Relaxed structures: SnGeSi4

In SnGeSi4, a fraction x of the Sn atoms was replaced by C. Every composition used one cell of 12 atoms with 2 of these sites, and the atoms and the lattice relaxed.

SnGeSi4 (C2221), relaxed in LDA (GPAW):
{"group": "C222_1", "cell": {"a": 5.621, "b": 16.819, "c": 5.613}, "sites": [["Ge", "4b", 0, 0.085, 0.75], ["Si", "4a", 0.2295, 0, 0.5], ["Si", "4b", 0, 0.248, 0.25], ["Si", "8c", 0.2395, 0.1729, 0.9827], ["Sn", "4b", 0, 0.4126, 0.75]]}

SnGe2CSi8 (C2), relaxed in LDA (GPAW):
{"group": "C2", "cell": {"a": 5.332, "b": 15.996, "c": 5.363, "beta": 90.0}, "sites": [["C", "2b", 0, 0.3379, 0.5], ["Ge", "2a", 0, 0.8348, 0], ["Ge", "2b", 0, 0.6688, 0.5], ["Si", "2a", 0, 0.4891, 0], ["Si", "2b", 0, 0.9946, 0.5], ["Si", "4c", 0.2174, 0.4074, 0.7178], ["Si", "4c", 0.2233, 0.2659, 0.3], ["Si", "4c", 0.2395, 0.5765, 0.2427], ["Sn", "2a", 0, 0.1752, 0]]}

GeCSi4 (C2221), relaxed in LDA (GPAW):
{"group": "C222_1", "cell": {"a": 5.119, "b": 14.918, "c": 5.053}, "sites": [["C", "4b", 0, 0.4285, 0.75], ["Ge", "4b", 0, 0.0864, 0.75], ["Si", "4a", 0.1983, 0.5, 0], ["Si", "4b", 0, 0.2549, 0.25], ["Si", "8c", 0.2097, 0.3432, 0.5579]]}
